Relaxed structures: RhCu3

In RhCu3, one Cu atom in 24 (site 1 of 2) was replaced by Li, Fe or Ag. All runs used one cell of 32 atoms, in which the atoms and the lattice relaxed.

RhCu3 (I4/mmm), relaxed in r2SCAN+rVV10:
{"group": "I4/mmm", "cell": {"a": 3.671, "c": 7.126}, "sites": [["Cu", "2b", 0, 0, 0.5], ["Cu", "4d", 0, 0.5, 0.25], ["Rh", "2a", 0, 0, 0]]}

RhCu3 (I4/mmm), relaxed in HISS:
{"group": "I4/mmm", "cell": {"a": 3.745, "c": 7.076}, "sites": [["Cu", "2b", 0, 0, 0.5], ["Cu", "4d", 0, 0.5, 0.25], ["Rh", "2a", 0, 0, 0]]}

RhCu3 (I4/mmm), relaxed in HSE06:
{"group": "I4/mmm", "cell": {"a": 3.76, "c": 7.05}, "sites": [["Cu", "2b", 0, 0, 0.5], ["Cu", "4d", 0, 0.5, 0.25], ["Rh", "2a", 0, 0, 0]]}

Li substituting for Cu (site 1 of 2) in RhCu3 (I4/mmm), 1 in 24, relaxed in r2SCAN:
{"group": "I4/mmm", "cell": {"a": 7.386, "c": 14.253}, "sites": [["Cu", "2a", 0, 0, 0], ["Cu", "4c", 0, 0.5, 0], ["Cu", "8f", 0.25, 0.25, 0.25], ["Cu", "16n", 0, 0.2492, 0.1249], ["Cu", "16n", 0, 0.2516, 0.3747], ["Li", "2b", 0, 0, 0.5], ["Rh", "4d", 0, 0.5, 0.25], ["Rh", "4e", 0, 0, 0.2514], ["Rh", "8h", 0.2484, 0.2484, 0.5]]}

Li substituting for Cu (site 1 of 2) in RhCu3 (I4/mmm), 1 in 24, relaxed in PBEsol:
{"group": "I4/mmm", "cell": {"a": 7.348, "c": 14.216}, "sites": [["Cu", "2a", 0, 0, 0], ["Cu", "4c", 0, 0.5, 0], ["Cu", "8f", 0.25, 0.25, 0.25], ["Cu", "16n", 0, 0.2494, 0.125], ["Cu", "16n", 0, 0.2513, 0.3748], ["Li", "2b", 0, 0, 0.5], ["Rh", "4d", 0, 0.5, 0.25], ["Rh", "4e", 0, 0, 0.2513], ["Rh", "8h", 0.2488, 0.2488, 0.5]]}

Li substituting for Cu (site 1 of 2) in RhCu3 (I4/mmm), 1 in 24, relaxed in r2SCAN+rVV10:
{"group": "I4/mmm", "cell": {"a": 7.351, "c": 14.216}, "sites": [["Cu", "2a", 0, 0, 0], ["Cu", "4c", 0, 0.5, 0], ["Cu", "8f", 0.25, 0.25, 0.25], ["Cu", "16n", 0, 0.2493, 0.1248], ["Cu", "16n", 0, 0.2514, 0.3747], ["Li", "2b", 0, 0, 0.5], ["Rh", "4d", 0, 0.5, 0.25], ["Rh", "4e", 0, 0, 0.2512], ["Rh", "8h", 0.2482, 0.2482, 0.5]]}

Fe substituting for Cu (site 1 of 2) in RhCu3 (I4/mmm), 1 in 24, spin-polarized, relaxed in r2SCAN:
{"group": "I4/mmm", "cell": {"a": 7.349, "c": 14.445}, "sites": [["Cu", "2a", 0, 0, 0], ["Cu", "4c", 0, 0.5, 0], ["Cu", "8f", 0.25, 0.25, 0.25], ["Cu", "16n", 0, 0.2501, 0.1237], ["Cu", "16n", 0, 0.2508, 0.3725], ["Fe", "2b", 0, 0, 0.5], ["Rh", "4d", 0, 0.5, 0.25], ["Rh", "4e", 0, 0, 0.2478], ["Rh", "8h", 0.2442, 0.2442, 0.5]]}

Fe substituting for Cu (site 1 of 2) in RhCu3 (I4/mmm), 1 in 24, spin-polarized, relaxed in PBEsol:
{"group": "I4/mmm", "cell": {"a": 7.304, "c": 14.412}, "sites": [["Cu", "2a", 0, 0, 0], ["Cu", "4c", 0, 0.5, 0], ["Cu", "8f", 0.25, 0.25, 0.25], ["Cu", "16n", 0, 0.2499, 0.373], ["Cu", "16n", 0, 0.2503, 0.1237], ["Fe", "2b", 0, 0, 0.5], ["Rh", "4d", 0, 0.5, 0.25], ["Rh", "4e", 0, 0, 0.2478], ["Rh", "8h", 0.2448, 0.2448, 0.5]]}

Fe substituting for Cu (site 1 of 2) in RhCu3 (I4/mmm), 1 in 24, spin-polarized, relaxed in r2SCAN+rVV10:
{"group": "I4/mmm", "cell": {"a": 7.32, "c": 14.385}, "sites": [["Cu", "2a", 0, 0, 0], ["Cu", "4c", 0, 0.5, 0], ["Cu", "8f", 0.25, 0.25, 0.25], ["Cu", "16n", 0, 0.2501, 0.1237], ["Cu", "16n", 0, 0.2508, 0.3726], ["Fe", "2b", 0, 0, 0.5], ["Rh", "4d", 0, 0.5, 0.25], ["Rh", "4e", 0, 0, 0.2479], ["Rh", "8h", 0.2445, 0.2445, 0.5]]}

Ag substituting for Cu (site 1 of 2) in RhCu3 (I4/mmm), 1 in 24, relaxed in r2SCAN:
{"group": "I4/mmm", "cell": {"a": 7.465, "c": 14.16}, "sites": [["Ag", "2b", 0, 0, 0.5], ["Cu", "2a", 0, 0, 0], ["Cu", "4c", 0, 0.5, 0], ["Cu", "8f", 0.25, 0.25, 0.25], ["Cu", "16n", 0, 0.2477, 0.127], ["Cu", "16n", 0, 0.257, 0.3745], ["Rh", "4d", 0, 0.5, 0.25], ["Rh", "4e", 0, 0, 0.2538], ["Rh", "8h", 0.2432, 0.2432, 0]]}

Ag substituting for Cu (site 1 of 2) in RhCu3 (I4/mmm), 1 in 24, relaxed in PBEsol:
{"group": "I4/mmm", "cell": {"a": 7.415, "c": 14.154}, "sites": [["Ag", "2b", 0, 0, 0.5], ["Cu", "2a", 0, 0, 0], ["Cu", "4c", 0, 0.5, 0], ["Cu", "8f", 0.25, 0.25, 0.25], ["Cu", "16n", 0, 0.2479, 0.1268], ["Cu", "16n", 0, 0.2564, 0.3745], ["Rh", "4d", 0, 0.5, 0.25], ["Rh", "4e", 0, 0, 0.2534], ["Rh", "8h", 0.2435, 0.2435, 0]]}

Ag substituting for Cu (site 1 of 2) in RhCu3 (I4/mmm), 1 in 24, relaxed in r2SCAN+rVV10:
{"group": "I4/mmm", "cell": {"a": 7.432, "c": 14.111}, "sites": [["Ag", "2b", 0, 0, 0.5], ["Cu", "2a", 0, 0, 0], ["Cu", "4c", 0, 0.5, 0], ["Cu", "8f", 0.25, 0.25, 0.25], ["Cu", "16n", 0, 0.2477, 0.127], ["Cu", "16n", 0, 0.2569, 0.3745], ["Rh", "4d", 0, 0.5, 0.25], ["Rh", "4e", 0, 0, 0.2538], ["Rh", "8h", 0.2433, 0.2433, 0]]}

Ag substituting for Cu (site 1 of 2) in RhCu3 (I4/mmm), 1 in 24, relaxed in HISS:
{"group": "I4/mmm", "cell": {"a": 7.594, "c": 13.959}, "sites": [["Ag", "2b", 0, 0, 0.5], ["Cu", "2a", 0, 0, 0], ["Cu", "4c", 0, 0.5, 0], ["Cu", "8f", 0.25, 0.25, 0.25], ["Cu", "16n", 0, 0.2479, 0.1268], ["Cu", "16n", 0, 0.2565, 0.3744], ["Rh", "4d", 0, 0.5, 0.25], ["Rh", "4e", 0, 0, 0.2535], ["Rh", "8h", 0.2441, 0.2441, 0]]}

Ag substituting for Cu (site 1 of 2) in RhCu3 (I4/mmm), 1 in 24, relaxed in HSE06:
{"group": "I4/mmm", "cell": {"a": 7.628, "c": 13.895}, "sites": [["Ag", "2b", 0, 0, 0.5], ["Cu", "2a", 0, 0, 0], ["Cu", "4c", 0, 0.5, 0], ["Cu", "8f", 0.25, 0.25, 0.25], ["Cu", "16n", 0, 0.2479, 0.1267], ["Cu", "16n", 0, 0.2565, 0.3744], ["Rh", "4d", 0, 0.5, 0.25], ["Rh", "4e", 0, 0, 0.2535], ["Rh", "8h", 0.2443, 0.2443, 0]]}
